Relaxed structures: Ca2CuNiO6

In Ca2CuNiO6, every Cu atom was replaced by Mg, Cr, Fe or Cd. Each began in the structure of Ca2CuNiO6, and the atoms and the lattice relaxed within its symmetry.

Ca2CdNiO6 (P4/mmm), held on the lattice of Ca2CuNiO6, spin-polarized, relaxed in PBEsol (VASP):
{"group": "P4/mmm", "cell": {"a": 3.72, "c": 7.519}, "sites": [["Ca", "2g", 0, 0, 0.2704], ["Cd", "1c", 0.5, 0.5, 0], ["Ni", "1d", 0.5, 0.5, 0.5], ["O", "2e", 0, 0.5, 0.5], ["O", "2f", 0, 0.5, 0], ["O", "2h", 0.5, 0.5, 0.269]]}
